Trigonal Ba3Sc4O9 from first principles

This crystal was modelled from Ba3Y4O9 (R3) by replacing Y by Sc.

Method
Structure relaxed by PBEsol in the program VASP. Also run on that structure: G0W0@r2SCAN (VASP) and the hybrid DD-r2SCANH+SOC (our DFT code).

Computing times, on virtual CPUs of a shared AMD EPYC server
Method | k-points | One run
PBEsol (VASP) | 5×5×5 | not given
r2SCAN (our DFT code) | 5×5×5 | 28 s on 1 CPU
HSE06 (our DFT code) | 3×3×3 | 56 s on 1 CPU
DD-r2SCANH+SOC (our DFT code) | 3×3×3 | 3.6 min on 6 CPUs
G0W0@r2SCAN (VASP) | 2×2×2 | not given
evGW@r2SCAN (VASP) | 2×2×2 | not given
G0W0+BSE (VASP) | 4×4×4 | not given
One run is the wall time to compute the 16-atom cell from scratch, at fixed geometry with those k-points, plus any analysis of its bands, orbitals and charges, which differs between methods. One run of DD-r2SCANH+SOC (our DFT code) leaves out the run for its permittivity. The time of a method with +BSE in its name includes its semilocal bands and screening, but not the run whose gap it borrows.

The relaxed crystal lies within 0.1 Å of the higher symmetry R-3m. In a test of crystals so near a higher symmetry, about one in twenty had stopped over 1 meV per atom short of its minimum. The G0W0@r2SCAN gap is rough, as its basis and k-mesh aren't fully converged. DD-r2SCANH is a dielectric-dependent global hybrid on r2SCAN, whose share of exact exchange is 1/ε∞. By the cell's electronic permittivity in r2SCAN, 1/ε∞ is 23.0%.

Properties
Property | Method and value
Band gap (eV) | PBEsol gives 3.46, G0W0@r2SCAN gives 5.06, DD-r2SCANH+SOC gives 5.88
Formation energy (eV/atom) | PBEsol gives −3.358
Volume per atom (Å³) | PBEsol gives 14.17
Harmonic-mean hole mass (m_e) | PBEsol gives 1.21

In PBEsol the gap is indirect; the valence edge is mainly O p; the conduction edge is mainly Sc d. evGW@r2SCAN tends to overestimate gaps. The self-consistent evGW@r2SCAN in the program VASP gives a band gap of 5.57 eV. Excitons were added by the Bethe-Salpeter equation (G0W0+BSE, in VASP), on PBEsol bands moved rigidly to the gap of G0W0@r2SCAN. In tests, such excitons' binding energies lay up to 35% above those of published calculations. The ions are held still. In a polar crystal their screening weakens the real binding, at times severalfold if it is well under 1 eV. The equation's k-mesh and limited bands can put its refractive index 5% off, or 10% near the absorption edge. Too narrow a borrowed gap puts the excitons too low by as much, and an index too high. In G0W0+BSE, the lowest direct exciton's binding energy is 0.56 eV and the mean refractive index at 589 nm is 2.19. The binding energy counts from the smallest direct gap, and that exciton is dark or weak.

Stability
At 0 K, r2SCAN in our DFT code finds it unstable, with imaginary vibration at the zone centre (down to 58i cm⁻¹).

Structure
The crystal is trigonal (R-3). Its primitive cell in fractional coordinates:
a, b, c = 5.752, 5.752, 8.582 Å; α, β, γ = 109.58°, 109.58°, 60°
O 0.485 0.4725 0.9218
O 0.4725 0.9643 0.9218
O 0.9643 0.485 0.9218
O 0.4173 0.9173 0.2519
O 0.9173 0.9173 0.2519
O 0.9173 0.4173 0.2519
O 0.3621 0.8704 0.5821
O 0.8704 0.3496 0.5821
O 0.3496 0.3621 0.5821
Sc 0.6992 0.6992 0.0976
Sc 0.5751 0.5751 0.7254
Sc 0.2595 0.2595 0.7785
Sc 0.1354 0.1354 0.4063
Ba 0.9968 0.9968 0.9904
Ba 0.8378 0.8378 0.5134
Ba 0.4173 0.4173 0.2519

Sc has 6 O at 2.05 to 2.24 Å.